Relaxed structures: Ti3CuZn2

One point defect at a time was put into Ti3CuZn2: Ti vacancy (next to 4 Cu, 4 Ti and 4 Zn); Cu-on-Zn antisite; H interstitial. The perfect cell has 24 atoms. Its lattice was held, and the atoms relaxed.

Ti3CuZn2 (P4/mmm), relaxed in PBEsol:
{"group": "P4/mmm", "cell": {"a": 2.772, "c": 11.301}, "sites": [["Cu", "1d", 0.5, 0.5, 0.5], ["Ti", "1a", 0, 0, 0], ["Ti", "2g", 0, 0, 0.3403], ["Zn", "2h", 0.5, 0.5, 0.17]]}

A neutral Ti vacancy (next to 4 Cu, 4 Ti and 4 Zn) in Ti3CuZn2 (P4/mmm), 24-atom cell, relaxed in r2SCAN:
{"group": "I4mm", "cell": {"a": 5.615, "c": 22.57}, "sites": [["Cu", "8c", 0.2408, 0.2408, 0.2477], ["Ti", "2a", 0, 0, 0.3277], ["Ti", "2a", 0, 0, 0.4988], ["Ti", "2a", 0, 0, 0.6697], ["Ti", "2a", 0, 0, 0.8246], ["Ti", "2a", 0, 0, 0.9995], ["Ti", "4b", 0, 0.5, 0.0029], ["Ti", "4b", 0, 0.5, 0.1728], ["Ti", "4b", 0, 0.5, 0.3301], ["Zn", "8c", 0.2465, 0.2465, 0.0873], ["Zn", "8c", 0.2483, 0.2483, 0.9145]]}

A neutral Ti vacancy (next to 4 Cu, 4 Ti and 4 Zn) in Ti3CuZn2 (P4/mmm), 24-atom cell, relaxed in PBEsol:
{"group": "I4mm", "cell": {"a": 5.545, "c": 22.602}, "sites": [["Cu", "8c", 0.2408, 0.2408, 0.2478], ["Ti", "2a", 0, 0, 0.3281], ["Ti", "2a", 0, 0, 0.4994], ["Ti", "2a", 0, 0, 0.6698], ["Ti", "2a", 0, 0, 0.825], ["Ti", "2a", 0, 0, 0.9993], ["Ti", "4b", 0, 0.5, 0.0024], ["Ti", "4b", 0, 0.5, 0.1726], ["Ti", "4b", 0, 0.5, 0.3299], ["Zn", "8c", 0.246, 0.246, 0.0872], ["Zn", "8c", 0.2486, 0.2486, 0.9146]]}

A neutral Cu-on-Zn antisite in Ti3CuZn2 (P4/mmm), 24-atom cell, relaxed in r2SCAN:
{"group": "I4mm", "cell": {"a": 5.615, "c": 22.57}, "sites": [["Cu", "2a", 0, 0, 0.3351], ["Cu", "2a", 0, 0, 0.4997], ["Cu", "2a", 0, 0, 0.9994], ["Cu", "4b", 0, 0.5, 0.4996], ["Ti", "8c", 0.2488, 0.2488, 0.2509], ["Ti", "8c", 0.2491, 0.2491, 0.4192], ["Ti", "8c", 0.25, 0.25, 0.0799], ["Zn", "2a", 0, 0, 0.1654], ["Zn", "2a", 0, 0, 0.6656], ["Zn", "2a", 0, 0, 0.835], ["Zn", "4b", 0, 0.5, 0.1653], ["Zn", "4b", 0, 0.5, 0.335]]}

A neutral Cu-on-Zn antisite in Ti3CuZn2 (P4/mmm), 24-atom cell, relaxed in PBEsol:
{"group": "I4mm", "cell": {"a": 5.545, "c": 22.602}, "sites": [["Cu", "2a", 0, 0, 0.335], ["Cu", "2a", 0, 0, 0.4999], ["Cu", "2a", 0, 0, 0.9995], ["Cu", "4b", 0, 0.5, 0.4996], ["Ti", "8c", 0.2489, 0.2489, 0.2508], ["Ti", "8c", 0.2491, 0.2491, 0.4194], ["Ti", "8c", 0.2499, 0.2499, 0.0797], ["Zn", "2a", 0, 0, 0.1653], ["Zn", "2a", 0, 0, 0.6655], ["Zn", "2a", 0, 0, 0.8349], ["Zn", "4b", 0, 0.5, 0.1653], ["Zn", "4b", 0, 0.5, 0.335]]}

A neutral H interstitial in Ti3CuZn2 (P4/mmm), 24-atom cell, relaxed in r2SCAN:
{"group": "I4mm", "cell": {"a": 5.615, "c": 22.57}, "sites": [["Cu", "2a", 0, 0, 0.497], ["Cu", "2a", 0, 0, 0.9994], ["Cu", "4b", 0, 0.5, 0.497], ["H", "2a", 0, 0, 0.9206], ["Ti", "8c", 0.2469, 0.2469, 0.4161], ["Ti", "8c", 0.2492, 0.2492, 0.2461], ["Ti", "8c", 0.2494, 0.2494, 0.5769], ["Zn", "2a", 0, 0, 0.1612], ["Zn", "2a", 0, 0, 0.3309], ["Zn", "2a", 0, 0, 0.6615], ["Zn", "2a", 0, 0, 0.8278], ["Zn", "4b", 0, 0.5, 0.1615], ["Zn", "4b", 0, 0.5, 0.3315]]}

A neutral H interstitial in Ti3CuZn2 (P4/mmm), 24-atom cell, relaxed in PBEsol:
{"group": "I4mm", "cell": {"a": 5.545, "c": 22.602}, "sites": [["Cu", "2a", 0, 0, 0.4971], ["Cu", "2a", 0, 0, 0.9992], ["Cu", "4b", 0, 0.5, 0.4969], ["H", "2a", 0, 0, 0.9202], ["Ti", "8c", 0.2465, 0.2465, 0.4163], ["Ti", "8c", 0.2494, 0.2494, 0.2461], ["Ti", "8c", 0.2494, 0.2494, 0.5767], ["Zn", "2a", 0, 0, 0.1613], ["Zn", "2a", 0, 0, 0.3309], ["Zn", "2a", 0, 0, 0.6615], ["Zn", "2a", 0, 0, 0.8281], ["Zn", "4b", 0, 0.5, 0.1616], ["Zn", "4b", 0, 0.5, 0.3314]]}
